Relaxed structures: Hf3TiVN5

One point defect at a time was put into Hf3TiVN5: V-on-Ti antisite; Ti-on-Hf antisite (site 3 of 3). The perfect cell has 40 atoms. Its lattice was held, and the atoms relaxed.

A neutral V-on-Ti antisite in Hf3TiVN5 (R3m), 40-atom cell, spin-polarized, relaxed in r2SCAN:
{"group": "R3m", "cell": {"a": 6.25, "c": 37.677}, "sites": [["Hf", "3a", 0, 0, 0.3998], ["Hf", "3a", 0, 0, 0.8034], ["Hf", "3a", 0, 0, 0.9955], ["Hf", "9b", 0.0007, 0.5003, 0.4], ["Hf", "9b", 0.0008, 0.5004, 0.8037], ["Hf", "9b", 0.167, 0.334, 0.3288], ["N", "3a", 0, 0, 0.1021], ["N", "3a", 0, 0, 0.2964], ["N", "3a", 0, 0, 0.5045], ["N", "3a", 0, 0, 0.6974], ["N", "3a", 0, 0, 0.9003], ["N", "9b", 0.0007, 0.5003, 0.1023], ["N", "9b", 0.0019, 0.5009, 0.9008], ["N", "9b", 0.0024, 0.5012, 0.5042], ["N", "9b", 0.1669, 0.3338, 0.0306], ["N", "9b", 0.1699, 0.3398, 0.6291], ["Ti", "9b", 0.0008, 0.5004, 0.2047], ["V", "3a", 0, 0, 0.2027], ["V", "3a", 0, 0, 0.6009], ["V", "9b", 0.1685, 0.337, 0.9282]]}

A neutral V-on-Ti antisite in Hf3TiVN5 (R3m), 40-atom cell, spin-polarized, relaxed in PBEsol (doubtful: the cells may differ in a second way, such as a distortion that only some of them made, so their differences needn't come from the stated change):
{"group": "R3m", "cell": {"a": 6.205, "c": 37.497}, "sites": [["Hf", "3a", 0, 0, 0.0063], ["Hf", "3a", 0, 0, 0.1969], ["Hf", "3a", 0, 0, 0.6004], ["Hf", "9b", 0.0036, 0.5018, 0.0044], ["Hf", "9b", 0.1674, 0.3349, 0.9333], ["Hf", "9b", 0.1674, 0.3349, 0.5294], ["N", "3a", 0, 0, 0.0981], ["N", "3a", 0, 0, 0.3025], ["N", "3a", 0, 0, 0.4949], ["N", "3a", 0, 0, 0.7047], ["N", "3a", 0, 0, 0.8982], ["N", "9b", 0.0018, 0.5009, 0.7064], ["N", "9b", 0.0055, 0.5028, 0.0996], ["N", "9b", 0.1675, 0.335, 0.8277], ["N", "9b", 0.1677, 0.3354, 0.6361], ["N", "9b", 0.1679, 0.3358, 0.2312], ["Ti", "9b", 0.0019, 0.5009, 0.7955], ["V", "3a", 0, 0, 0.3969], ["V", "3a", 0, 0, 0.7944], ["V", "9b", 0.0292, 0.5146, 0.4052]]}

A neutral Ti-on-Hf antisite (site 3 of 3) in Hf3TiVN5 (R3m), 40-atom cell, relaxed in r2SCAN (doubtful: the cells may differ in a second way, such as a distortion that only some of them made, so their differences needn't come from the stated change):
{"group": "R3m", "cell": {"a": 6.25, "c": 37.677}, "sites": [["Hf", "3a", 0, 0, 0.3038], ["Hf", "3a", 0, 0, 0.4956], ["Hf", "9b", 0.0022, 0.5011, 0.4957], ["Hf", "9b", 0.167, 0.334, 0.233], ["Hf", "9b", 0.1682, 0.3364, 0.6359], ["N", "3a", 0, 0, 0.0041], ["N", "3a", 0, 0, 0.1975], ["N", "3a", 0, 0, 0.399], ["N", "3a", 0, 0, 0.6017], ["N", "3a", 0, 0, 0.7955], ["N", "9b", 0.0048, 0.5024, 0.4016], ["N", "9b", 0.0058, 0.5029, 0.7957], ["N", "9b", 0.1673, 0.3346, 0.9345], ["N", "9b", 0.1681, 0.3361, 0.3374], ["N", "9b", 0.1686, 0.3373, 0.5312], ["Ti", "3a", 0, 0, 0.7068], ["Ti", "3a", 0, 0, 0.9006], ["Ti", "9b", 0.0089, 0.5044, 0.7038], ["V", "3a", 0, 0, 0.0918], ["V", "9b", 0.0314, 0.5157, 0.0991]]}

A neutral Ti-on-Hf antisite (site 3 of 3) in Hf3TiVN5 (R3m), 40-atom cell, relaxed in PBEsol (doubtful: the cells may differ in a second way, such as a distortion that only some of them made, so their differences needn't come from the stated change):
{"group": "R3m", "cell": {"a": 6.205, "c": 37.497}, "sites": [["Hf", "3a", 0, 0, 0.5039], ["Hf", "3a", 0, 0, 0.6964], ["Hf", "9b", 0.0004, 0.5002, 0.1004], ["Hf", "9b", 0.0027, 0.5014, 0.6972], ["Hf", "9b", 0.1677, 0.3354, 0.8377], ["N", "3a", 0, 0, 0.2057], ["N", "3a", 0, 0, 0.3983], ["N", "3a", 0, 0, 0.6008], ["N", "3a", 0, 0, 0.8026], ["N", "3a", 0, 0, 0.9952], ["N", "9b", 0.0023, 0.5011, 0.9953], ["N", "9b", 0.0052, 0.5026, 0.8021], ["N", "9b", 0.1673, 0.3346, 0.7323], ["N", "9b", 0.1683, 0.3366, 0.9314], ["N", "9b", 0.1683, 0.3366, 0.5382], ["Ti", "3a", 0, 0, 0.0998], ["Ti", "3a", 0, 0, 0.2937], ["Ti", "9b", 0.1696, 0.3392, 0.6297], ["V", "3a", 0, 0, 0.9068], ["V", "9b", 0.1807, 0.3614, 0.2347]]}
